Relaxed structures: Sc2AuAg3

In Sc2AuAg3, a fraction x of the Au atoms was replaced by Cu. Every composition used one cell of 12 atoms with 2 of these sites, and the atoms and the lattice relaxed.

Sc2AuAg3 (P4mm), relaxed in PBEsol:
{"group": "P4mm", "cell": {"a": 3.508, "c": 8.758}, "sites": [["Ag", "1a", 0, 0, 0.8245], ["Ag", "1b", 0.5, 0.5, 0.3297], ["Ag", "1b", 0.5, 0.5, 0.6617], ["Au", "1a", 0, 0, 0.1559], ["Sc", "1a", 0, 0, 0.492], ["Sc", "1b", 0.5, 0.5, 0]]}

Sc4CuAuAg6 (I4mm), relaxed in PBEsol:
{"group": "I4mm", "cell": {"a": 4.918, "c": 17.455}, "sites": [["Ag", "2a", 0, 0, 0.4118], ["Ag", "2a", 0, 0, 0.9167], ["Ag", "4b", 0, 0.5, 0.1622], ["Ag", "4b", 0, 0.5, 0.3306], ["Au", "2a", 0, 0, 0.5778], ["Cu", "2a", 0, 0, 0.0799], ["Sc", "2a", 0, 0, 0.2447], ["Sc", "2a", 0, 0, 0.7457], ["Sc", "4b", 0, 0.5, 0.0007]]}

Sc2CuAg3 (P4mm), relaxed in r2SCAN:
{"group": "P4mm", "cell": {"a": 3.469, "c": 8.802}, "sites": [["Ag", "1a", 0, 0, 0.3178], ["Ag", "1a", 0, 0, 0.661], ["Ag", "1b", 0.5, 0.5, 0.833], ["Cu", "1b", 0.5, 0.5, 0.1598], ["Sc", "1a", 0, 0, 0.0047], ["Sc", "1b", 0.5, 0.5, 0.4875]]}

Sc2CuAg3 (P4mm), relaxed in PBEsol:
{"group": "P4mm", "cell": {"a": 3.442, "c": 8.698}, "sites": [["Ag", "1a", 0, 0, 0.318], ["Ag", "1a", 0, 0, 0.661], ["Ag", "1b", 0.5, 0.5, 0.8329], ["Cu", "1b", 0.5, 0.5, 0.16], ["Sc", "1a", 0, 0, 0.0037], ["Sc", "1b", 0.5, 0.5, 0.4882]]}
